Relaxed structures: WTe2

In WTe2, one W atom in 8 was replaced by Na or Zr. All runs used one cell of 24 atoms, in which the atoms and the lattice relaxed.

Na substituting for W in WTe2 (P63/mmc), 1 in 8, relaxed in r2SCAN+rVV10:
{"group": "P-6m2", "cell": {"a": 7.103, "c": 14.564}, "sites": [["Na", "1a", 0, 0, 0], ["Te", "2g", 0, 0, 0.3771], ["Te", "2i", "2/3", "1/3", 0.1043], ["Te", "6n", 0.1716, 0.3433, 0.1394], ["Te", "6n", 0.5002, 0.0005, 0.3766], ["W", "1f", "2/3", "1/3", 0.5], ["W", "3j", 0.0679, 0.5339, 0], ["W", "3k", 0.167, 0.334, 0.5]]}

Na substituting for W in WTe2 (P63/mmc), 1 in 8, relaxed in rVV10:
{"group": "P-6m2", "cell": {"a": 7.219, "c": 14.604}, "sites": [["Na", "1a", 0, 0, 0], ["Te", "2g", 0, 0, 0.3755], ["Te", "2i", "2/3", "1/3", 0.1061], ["Te", "6n", 0.1713, 0.3426, 0.1415], ["Te", "6n", 0.5003, 0.0006, 0.3748], ["W", "1f", "2/3", "1/3", 0.5], ["W", "3j", 0.0696, 0.5348, 0], ["W", "3k", 0.1672, 0.3345, 0.5]]}

Zr substituting for W in WTe2 (P63/mmc), 1 in 8, relaxed in r2SCAN+rVV10:
{"group": "P-6m2", "cell": {"a": 7.156, "c": 14.142}, "sites": [["Te", "2g", 0, 0, 0.3743], ["Te", "2i", "2/3", "1/3", 0.1146], ["Te", "6n", 0.1701, 0.3402, 0.1346], ["Te", "6n", 0.5002, 0.0003, 0.3737], ["W", "1f", "2/3", "1/3", 0.5], ["W", "3j", 0.0352, 0.5176, 0], ["W", "3k", 0.1671, 0.3342, 0.5], ["Zr", "1a", 0, 0, 0]]}

Zr substituting for W in WTe2 (P63/mmc), 1 in 8, relaxed in rVV10:
{"group": "P-6m2", "cell": {"a": 7.259, "c": 14.246}, "sites": [["Te", "2g", 0, 0, 0.373], ["Te", "2i", "2/3", "1/3", 0.1154], ["Te", "6n", 0.1696, 0.3393, 0.1364], ["Te", "6n", 0.5002, 0.0005, 0.3722], ["W", "1f", "2/3", "1/3", 0.5], ["W", "3j", 0.0379, 0.519, 0], ["W", "3k", 0.1673, 0.3345, 0.5], ["Zr", "1a", 0, 0, 0]]}
